Relaxed structures: NaLaNi4Si2

In NaLaNi4Si2, every La atom was replaced by Sc, Y or Sm. Each began in the structure of NaLaNi4Si2, and the atoms and the lattice relaxed within its symmetry.

NaLaNi4Si2 (P-6m2), relaxed in LDA (CP2K):
{"group": "P-6m2", "cell": {"a": 3.923, "c": 9.82}, "sites": [["La", "1c", "1/3", "2/3", 0], ["Na", "1f", "2/3", "1/3", 0.5], ["Ni", "2h", "1/3", "2/3", 0.2883], ["Ni", "2i", "2/3", "1/3", 0.2157], ["Si", "2g", 0, 0, 0.2508]]}

NaYNi4Si2 (P-6m2), relaxed in LDA (CP2K):
{"group": "P-6m2", "cell": {"a": 3.892, "c": 9.431}, "sites": [["Na", "1f", "2/3", "1/3", 0.5], ["Ni", "2h", "1/3", "2/3", 0.2842], ["Ni", "2i", "2/3", "1/3", 0.2], ["Si", "2g", 0, 0, 0.2404], ["Y", "1c", "1/3", "2/3", 0]]}

NaScNi4Si2 (P-6m2), held on the lattice of NaLaNi4Si2, relaxed in PBEsol (VASP):
{"group": "P-6m2", "cell": {"a": 3.971, "c": 9.942}, "sites": [["Na", "1f", "2/3", "1/3", 0.5], ["Ni", "2h", "1/3", "2/3", 0.256], ["Ni", "2i", "2/3", "1/3", 0.1702], ["Sc", "1c", "1/3", "2/3", 0], ["Si", "2g", 0, 0, 0.2125]]}
